Crystal record: Tb2Co15Ga2C3 (R-3m)

The starting structure is that of Sm2Fe15Ga2C3 (R-3m), with Sm replaced by Tb, and Fe replaced by Co.

VASP relaxed the atoms and the lattice in PBE, with PBE PAW potentials (C, Co, Ga_d, Tb_3), a 520 eV cutoff, Gaussian smearing of 0.1 eV and 4×4×4 k-points along the computed cell's own vectors. The spins are collinear and spin–orbit coupling is left out, so no moment has an orbital part. An atom's moment is the part within a sphere round it, so the atoms' moments needn't add up to the cell's. In a test, such moments on V to Ni lay typically 0.2 to 0.4 μB from measured ordered moments.

Computing times, on virtual CPUs of a shared Intel Xeon server
Method | k-points | Work | Runs | Total CPU time
PBE (VASP) | 4×4×4 | 1 cell of 22 atoms, relaxed | 2 | 50 min
A total includes any relaxation, mostly from another method's geometry, and further runs for band edges, spin states, other properties or references, whose cells and meshes can differ.

The 4f electrons of Tb are frozen in the core, as in Tb³⁺, so no computed moment includes theirs. By Hund's rules the free ion has 9 μB, from spin and orbit together, and a crystal's field can lower that. The PBE formation energy is against the pure elements, each relaxed by the same method, and has no fitted corrections. In a test on known compounds, such values lay typically 0.05 eV per atom from measured enthalpies, and over 0.18 in one case of ten. It doesn't show whether the crystal is stable against other compounds.

The crystal is trigonal, R-3m (No. 166, hexagonal axes), with a = 8.589 Å, c = 12.329 Å. These and the sites are of the conventional cell, and the computed one has 22 atoms.

Element | Site | Position | Spin moment in PBE, without the 4f electrons of Tb (μB)
C | 9e | 0, 1/2, 0 | −0.04
Co | 9d | 0, 1/2, 1/2 | 1.52
Co | 18f | 0, 0.2864, 0 | 0.97
Co | 18h | 0.5051, 0.0101, 0.1495 | 0.90
Ga | 6c | 0, 0, 0.1047 | −0.03
Tb | 6c | 0, 0, 0.3538 | −0.13

Property | Method and value
Net spin moment of the 22-atom cell, without the 4f electrons of Tb | PBE gives 15.06 μB
Formation energy | PBE gives −0.092 eV/atom
Volume | PBE gives 11.93 Å³ per atom

In PBE the state given has parallel spins, and no gap or one of under 0.1 eV. Its spins started with sizes of 2.5 μB on Co. The crystal was relaxed from a start with parallel spins. No other order was tried, so the true one is left open. The relaxation kept the symmetry of the atoms and their starting spins. Any distortions of under 0.02 Å were then averaged out.